Magnetic moments of Rb2Na3FeO4 (Ibam)

The starting structure is that of Rb2Li3GaO4 (Ibam), with Ga replaced by Fe, and Li replaced by Na.

Method
VASP relaxed the atoms and the lattice in PBE+U, with PBE PAW potentials (O, Na_pv, Fe_pv, Rb_sv), a 520 eV cutoff, Gaussian smearing of 0.05 eV, U = 5.3 eV on Fe d and 5×5×5 k-points along the computed cell's own vectors. r2SCAN was run once at that geometry, with no U, from the same starting spins. The spins are collinear and spin–orbit coupling is left out, so no moment has an orbital part. An atom's moment is the part within a sphere round it, so the atoms' moments needn't add up to the cell's. In a test, such moments on V to Ni lay typically 0.2 to 0.4 μB from measured ordered moments. In a test, a search of spin orders like the one below ended with antiparallel spins for three in four known antiferromagnets, and with parallel ones for seven in eight ferromagnets.

Computing times, on virtual CPUs of a shared server
Method | k-points | Work | Runs | Total CPU time
PBE+U (VASP) | 5×5×5 | 1 cell of 20 atoms, relaxed | 5 | 3.3 h
r2SCAN (VASP) | 5×5×5 | 1 cell of 20 atoms, fixed geometry | 1 | 1.7 h
A total includes any relaxation, mostly from another method's geometry, and further runs for band edges, spin states, other properties or references, whose cells and meshes can differ.

A machine-learned potential finds that the relaxed structure, once disturbed, distorts and gains about 13 meV per atom or more. The PBE+U formation energy is against the pure elements, each relaxed by the same method but with no U on Fe. It includes the fitted corrections of Wang et al. (2021) that the Materials Project uses: −0.687 eV for each O and −2.256 eV for each Fe. In a test on known compounds, such values lay typically 0.05 eV per atom from measured enthalpies, and over 0.18 in one case of ten. It doesn't show whether the crystal is stable against other compounds.

Structure
The crystal is orthorhombic (Ibam). Its 20-atom cell in POSCAR format:
Rb2Na3FeO4
1.0
-2.8037 5.4965 6.0953
2.8037 -5.4965 6.0953
2.8037 5.4965 -6.0953
O Na Fe Rb
8 6 2 4
Direct
0.4408 0.631 0.4033
0.5592 0.369 0.5967
0.2278 0.0375 0.5967
0.2722 0.869 0.8098
0.7722 0.9625 0.4033
0.7278 0.131 0.1902
0.0592 0.4625 0.1902
0.9408 0.5375 0.8098
0.4874 0.25 0.2374
0.5126 0.75 0.7626
0.0126 0.25 0.7626
0.9874 0.75 0.2374
0.25 0.25 0
0.75 0.75 0
0.25 0.75 0.5
0.75 0.25 0.5
0.1148 0.2922 0.4069
0.8852 0.7078 0.5931
0.6148 0.2078 0.8226
0.3852 0.7922 0.1774

Spin moments in μB, in the same order of atoms:
PBE+U: 0.15 −0.15 0.15 0.15 −0.15 −0.15 0.15 −0.15 0.00 0.00 0.00 0.00 0.00 0.00 4.13 −4.13 0.00 0.00 0.00 0.00
r2SCAN: 0.19 −0.19 0.19 0.19 −0.19 −0.19 0.19 −0.19 0.00 0.00 0.00 0.00 0.00 0.00 3.90 −3.90 0.00 0.00 0.00 0.00

Results
Net spin moment of the 20-atom cell: PBE+U gives 0.00 μB, r2SCAN gives 0.00 μB
Formation energy: PBE+U gives −1.554 eV/atom
Volume: PBE+U gives 18.79 Å³ per atom

In PBE+U the state given has antiparallel spins that cancel, and a gap at the computed k-points. Its spins started with sizes of 5 μB on Fe. The crystal was first relaxed from a start with parallel spins, and one other pattern of signs was then tried at that geometry. That lay 4 meV per atom of Fe below the first state, so it was relaxed in its turn and is the one given. The first had parallel spins, with a net moment of 10.00 μB for this cell. So small a difference leaves the true order open. The relaxation kept the symmetry of the atoms and their starting spins. Any distortions of under 0.02 Å were then averaged out.